Crystal record: Li3CrFe4O8 (C2/m)

The starting structure is Materials Project mp-754129.

Method
VASP relaxed the atoms and the lattice in PBE+U, with PBE PAW potentials (Li_sv, O, Cr_pv, Fe_pv), a 520 eV cutoff, Gaussian smearing of 0.05 eV, U = 3.7 eV on Cr d, U = 5.3 eV on Fe d and 5×5×5 k-points along the computed cell's own vectors. r2SCAN was run once at that geometry, with no U, from the same starting spins. Its potential for Cr has the 3p shell in the core. The spins are collinear and spin–orbit coupling is left out, so no moment has an orbital part. An atom's moment is the part within a sphere round it, so the atoms' moments needn't add up to the cell's. In a test, such moments on V to Ni lay typically 0.2 to 0.4 μB from measured ordered moments. In a test, a search of spin orders like the one below ended with antiparallel spins for three in four known antiferromagnets, and with parallel ones for seven in eight ferromagnets.

Computing times, on virtual CPUs of a shared server
Method | k-points | Work | Runs | Total CPU time
PBE+U (VASP) | 5×5×5 | 1 cell of 16 atoms, relaxed | 13 | 15 h
r2SCAN (VASP) | 5×5×5 | 1 cell of 16 atoms, fixed geometry | 1 | 86 min
A total includes any relaxation, mostly from another method's geometry, and further runs for band edges, spin states, other properties or references, whose cells and meshes can differ.

The PBE+U formation energy is against the pure elements, each relaxed by the same method but with no U on Cr or Fe. It includes the fitted corrections of Wang et al. (2021) that the Materials Project uses: −0.687 eV for each O, −1.999 eV for each Cr and −2.256 eV for each Fe. In a test on known compounds, such values lay typically 0.05 eV per atom from measured enthalpies, and over 0.18 in one case of ten. It doesn't show whether the crystal is stable against other compounds.

Structure
The crystal is monoclinic (C2/m). Its 16-atom cell in extended XYZ format, in Å:
16
Lattice="5.2147 -3.0413 -0.066 5.2147 3.0413 -0.066 -3.5944 0 4.9715" pbc="T T T"
Li 2.607 -1.521 -0.033
Li -1.797 0 2.486
Li 2.607 1.521 -0.033
O 6.819 0 1.216
O 2.425 1.443 3.699
O 2.425 -1.443 3.699
O 1.651 0 1.296
O 5.184 0 3.544
O 4.41 1.443 1.14
O 4.41 -1.443 1.14
O 0.016 0 3.623
Cr 5.215 0 -0.066
Fe 3.418 0 2.42
Fe 0 0 0
Fe 0.81 -1.521 2.453
Fe 0.81 1.521 2.453

Spin moments in μB, in the same order of atoms:
PBE+U: 0.00 0.00 0.00 −0.19 −0.06 −0.06 −0.10 −0.10 −0.06 −0.06 −0.19 2.92 3.74 3.74 −4.26 −4.26
r2SCAN: 0.00 0.00 0.00 −0.19 0.02 0.02 −0.04 −0.04 0.02 0.02 −0.19 2.83 3.78 3.86 −3.98 −3.98

Results
Property | Method and value
Net spin moment of the 16-atom cell | PBE+U gives 1.00 μB, r2SCAN gives 2.10 μB
Formation energy | PBE+U gives −1.936 eV/atom
Volume | PBE+U gives 9.77 Å³ per atom

In PBE+U the state given has antiparallel spins that don't cancel, and a gap at the computed k-points. Its spins started with sizes of 4 μB on Cr and 5 μB on Fe. The crystal was first relaxed from a start with parallel spins, and two other patterns of signs were then tried at that geometry. The lower lay 57 meV per atom of Cr or Fe below the first state, so it was relaxed in its turn and is the one given. The first had parallel spins, with a net moment of 21.00 μB for this cell. An order that wasn't tried may lie lower. The relaxation kept the symmetry of the atoms and their starting spins. Any distortions of under 0.02 Å were then averaged out. r2SCAN reached another spin state than PBE+U did.